Monoclinic ZrSn3Te7Se from first principles

This crystal was derived from ZrSn3Se8 (P2/m; itself made from SnSe2 by substitution) by replacing 87.5% of the Se by Te in an ordered pattern.

The geometry is from rVV10 (420 eV cutoff) under symmetry constraints. Single-point runs followed with the hybrid HSE06.

Computing times, on virtual CPUs of a shared Intel Xeon server
Method | k-points | One run
rVV10 | 5×4×4 | 3.1 min on 1 CPU
HSE06 | 5×4×4 | 3.1 min on 8 CPUs
One run is the wall time to compute the 12-atom cell from scratch, at fixed geometry with those k-points, plus any analysis of its bands, orbitals and charges, which differs between methods.

HSE06 tends to make a metal's bands too wide and its moments too large, so a GGA is often nearer to measurement. The density of states is a broadened average over interpolated bands, and can be 20% or more from the value at the Fermi level itself. The geometry comes from the rVV10 functional, which tends to make lattice constants too large, by up to about 3%.

data_ZrSn3Te7Se
_symmetry_space_group_name_H-M 'Pm'
_symmetry_Int_Tables_number 6
_cell_length_a 5.983
_cell_length_b 8.706
_cell_length_c 7.538
_cell_angle_alpha 90
_cell_angle_beta 94.66
_cell_angle_gamma 90
loop_
_atom_site_label
_atom_site_fract_x
_atom_site_fract_y
_atom_site_fract_z
Te1 0.2695 0 0.818
Te2 0.7098 0.2325 0.6549
Te3 0.303 0.5 0.8477
Te4 0.2887 0.2372 0.3598
Se1 0.7474 0 0.1662
Te5 0.6944 0.5 0.152
Zr1 0.9722 0 0.4714
Sn1 0.0102 0.2488 0.0065
Sn2 0.9961 0.5 0.5022

Method | Formation energy (eV/atom) | Volume per atom (Å³) | Bulk modulus (GPa) | Density of states within 0.4 eV of E_F (states/eV per atom)
rVV10 | −0.289 | 32.61 | 34 | 0.66
HSE06 | n/a | n/a | n/a | 0.50

It has no band gap in rVV10, and the states at the Fermi level are mainly Te p. It has none in HSE06 either. r2SCAN+rVV10 in a DFT program has no result, as it relaxes the crystal to another structure.

At 0 K, rVV10 finds no imaginary vibration at the zone centre. Its rVV10 energy of mixing from ZrSn3Se8 and ZrSn3Te8 in the P2/m structure is −8 meV/atom.